Relaxed structures: La3Cu3Al

One point defect at a time was put into La3Cu3Al: Cu vacancy (9-fold site); La vacancy (15-fold site). The perfect cell has 28 atoms. Its lattice was held, and the atoms relaxed.

La3Cu3Al (P21/m), relaxed in r2SCAN:
{"group": "P2_1/m", "cell": {"a": 4.349, "b": 13.887, "c": 5.773, "beta": 112.13}, "sites": [["Al", "2a", 0, 0, 0], ["Cu", "2e", 0.3016, 0.25, 0.6031], ["Cu", "4f", 0.4298, 0.0881, 0.8598], ["La", "2e", 0.0037, 0.75, 0.0077], ["La", "4f", 0.2883, 0.6019, 0.5761]]}

La3Cu3Al (P21/m), relaxed in PBEsol:
{"group": "P2_1/m", "cell": {"a": 4.293, "b": 13.614, "c": 5.704, "beta": 112.1}, "sites": [["Al", "2a", 0, 0, 0], ["Cu", "2e", 0.3013, 0.25, 0.6026], ["Cu", "4f", 0.4291, 0.0884, 0.8582], ["La", "2e", 0.0015, 0.75, 0.0034], ["La", "4f", 0.2877, 0.603, 0.5749]]}

La3Cu3Al (P21/m), relaxed in r2SCAN+rVV10:
{"group": "P2_1/m", "cell": {"a": 4.335, "b": 13.796, "c": 5.737, "beta": 112.2}, "sites": [["Al", "2a", 0, 0, 0], ["Cu", "2e", 0.3023, 0.75, 0.6047], ["Cu", "4f", 0.43, 0.5882, 0.86], ["La", "2e", 0.0023, 0.25, 0.0043], ["La", "4f", 0.2873, 0.1021, 0.5752]]}

A neutral Cu vacancy (9-fold site) in La3Cu3Al (P21/m), 28-atom cell, relaxed in r2SCAN (doubtful: the result may have an error that comes from the set-up or the analysis):
27
Lattice="-2.1747 5.3476 0 6.524 5.3476 0 -4.3493 0 -13.8866" pbc="T T T"
Al -2.15 5.358 -13.869
Al -0.027 10.651 -13.869
Cu -4.356 6.008 -12.831
Cu 0.001 6.125 -12.598
La -2.222 8.507 -12.46
La -4.25 3.024 -12.425
La 2.279 5.308 -10.415
La -2.356 5.737 -10.415
Cu 0.041 7.462 -10.415
La -0.047 3.159 -8.37
La 2.274 8.372 -8.405
Cu 0.001 6.125 -8.232
Cu -2.182 0.661 -7.999
Al 2.147 5.304 -6.961
Al -2.15 5.358 -6.961
Cu -0.004 4.574 -5.707
Cu 2.17 9.925 -5.719
La 0.025 7.599 -5.59
La -2.206 2.288 -5.499
Cu -0.007 3.216 -3.482
La -2.178 5.304 -3.478
La 2.171 5.304 -3.465
Cu 2.167 8.563 -3.461
La 2.143 2.288 -1.444
La 4.374 7.599 -1.353
Cu -0.005 4.577 -1.224
Cu 4.346 4.574 -1.236

A neutral Cu vacancy (9-fold site) in La3Cu3Al (P21/m), 28-atom cell, relaxed in PBEsol (doubtful: the result may have an error that comes from the set-up or the analysis):
27
Lattice="-2.1465 5.2851 0 6.4396 5.2851 0 -4.293 0 -13.6135" pbc="T T T"
Al -2.125 5.294 -13.595
Al -0.024 10.527 -13.592
Cu -4.301 5.973 -12.537
Cu 0.003 6.062 -12.352
La -4.197 3.003 -12.159
La -0.055 3.111 -12.18
La 2.24 5.259 -10.21
La -2.304 5.628 -10.21
Cu 0.034 7.406 -10.21
La 2.243 8.288 -8.261
La -0.055 3.111 -8.241
Cu 0.003 6.062 -8.068
Cu -2.155 0.688 -7.883
Al 2.122 5.241 -6.828
Al -2.125 5.294 -6.825
Cu -0.003 4.507 -5.598
Cu 2.143 9.794 -5.606
La 0.021 7.511 -5.467
La -2.173 2.25 -5.382
Cu -0.006 3.163 -3.413
La -2.149 5.25 -3.411
La 2.144 5.25 -3.396
Cu 2.141 8.448 -3.394
La 2.12 2.25 -1.425
La 4.314 7.511 -1.34
Cu -0.003 4.509 -1.201
Cu 4.29 4.507 -1.209

A neutral Cu vacancy (9-fold site) in La3Cu3Al (P21/m), 28-atom cell, relaxed in r2SCAN+rVV10 (doubtful: the result may have an error that comes from the set-up or the analysis):
27
Lattice="-2.1674 5.3114 0 6.5022 5.3114 0 -4.3348 0 -13.796" pbc="T T T"
Al -2.144 5.323 -13.778
Al -0.026 10.576 -13.777
Cu -4.343 5.97 -12.74
Cu 0.002 6.083 -12.516
La -0.056 3.132 -12.368
La -4.223 2.997 -12.335
La 2.272 5.252 -10.347
La -2.353 5.7 -10.347
Cu 0.044 7.407 -10.347
La 2.279 8.309 -8.359
La -0.056 3.132 -8.326
Cu 0.002 6.083 -8.178
Cu -2.176 0.659 -7.954
Al -2.144 5.323 -6.916
Al 2.141 5.265 -6.917
Cu -0.004 4.543 -5.672
Cu 2.162 9.856 -5.68
La 0.025 7.55 -5.554
La -2.199 2.275 -5.459
Cu -0.008 3.199 -3.461
La -2.172 5.282 -3.456
La 2.163 5.282 -3.442
Cu 2.16 8.51 -3.437
La 2.135 2.275 -1.439
La 4.36 7.55 -1.344
Cu -0.005 4.545 -1.218
Cu 4.331 4.543 -1.226

A neutral La vacancy (15-fold site) in La3Cu3Al (P21/m), 28-atom cell, relaxed in r2SCAN:
27
Lattice="-2.1747 5.3476 0 6.524 5.3476 0 -4.3493 0 -13.8866" pbc="T T T"
Al -2.207 5.36 -13.83
Cu -0.023 6.045 -12.768
Cu -4.359 6.139 -12.64
La -4.483 2.958 -12.308
La -1.988 8.48 -12.281
Cu -2.206 2.073 -10.415
La -2.309 5.249 -10.415
Cu 0.079 6.815 -10.415
La 0.186 3.132 -8.549
La 2.041 8.305 -8.522
Cu -2.185 0.792 -8.19
Cu -0.023 6.045 -8.062
Al -2.207 5.36 -7
Al 2.201 5.4 -6.926
Cu 0 4.642 -5.793
Cu 2.173 9.98 -5.779
La -2.152 2.367 -5.647
La -0.001 7.718 -5.538
Cu 0.005 3.318 -3.477
La -2.17 5.386 -3.516
Cu 2.18 8.666 -3.467
La 2.179 5.386 -3.427
La 4.349 7.718 -1.405
La 2.197 2.367 -1.296
Cu -0.002 4.632 -1.164
Cu 4.35 4.642 -1.15
Al 0.026 0.052 -0.017

A neutral La vacancy (15-fold site) in La3Cu3Al (P21/m), 28-atom cell, relaxed in PBEsol:
27
Lattice="-2.1465 5.2851 0 6.4396 5.2851 0 -4.293 0 -13.6135" pbc="T T T"
Al -2.182 5.289 -13.562
Cu -0.018 5.993 -12.519
Cu -4.306 6.08 -12.379
La -4.414 2.958 -12.082
La -1.969 8.387 -12.03
Cu -2.175 2.068 -10.21
La -2.257 5.203 -10.21
Cu 0.104 6.788 -10.21
La 0.178 3.102 -8.39
La 2.026 8.243 -8.338
Cu -2.159 0.795 -8.041
Cu -0.018 5.993 -7.902
Al -2.182 5.289 -6.858
Al 2.172 5.341 -6.788
Cu -0.001 4.564 -5.67
Cu 2.142 9.835 -5.648
La -2.121 2.321 -5.506
La -0.017 7.607 -5.404
Cu -0.001 3.258 -3.407
La -2.147 5.325 -3.437
La 2.146 5.325 -3.37
Cu 2.146 8.543 -3.399
La 4.276 7.607 -1.403
La 2.172 2.321 -1.3
Cu -0.005 4.55 -1.158
Cu 4.292 4.564 -1.137
Al 0.025 0.056 -0.019

A neutral La vacancy (15-fold site) in La3Cu3Al (P21/m), 28-atom cell, relaxed in r2SCAN+rVV10:
27
Lattice="-2.1674 5.3114 0 6.5022 5.3114 0 -4.3348 0 -13.796" pbc="T T T"
Al -2.201 5.324 -13.738
Cu -0.022 6.003 -12.687
Cu -4.348 6.096 -12.55
La -4.473 2.949 -12.224
La -1.975 8.423 -12.189
Cu -2.204 2.042 -10.347
La -2.294 5.194 -10.347
Cu 0.094 6.751 -10.347
La 0.193 3.111 -8.504
La 2.029 8.26 -8.469
Cu -2.18 0.785 -8.144
Cu -0.022 6.003 -8.007
Al -2.201 5.324 -6.956
Al 2.193 5.365 -6.884
Cu 0 4.608 -5.752
Cu 2.165 9.91 -5.739
La -2.143 2.35 -5.609
La -0.006 7.664 -5.493
Cu 0.003 3.303 -3.452
La -2.164 5.367 -3.488
La 2.171 5.367 -3.41
Cu 2.171 8.615 -3.446
La 4.328 7.664 -1.405
La 2.192 2.35 -1.289
Cu -0.002 4.598 -1.159
Cu 4.335 4.608 -1.146
Al 0.026 0.054 -0.014
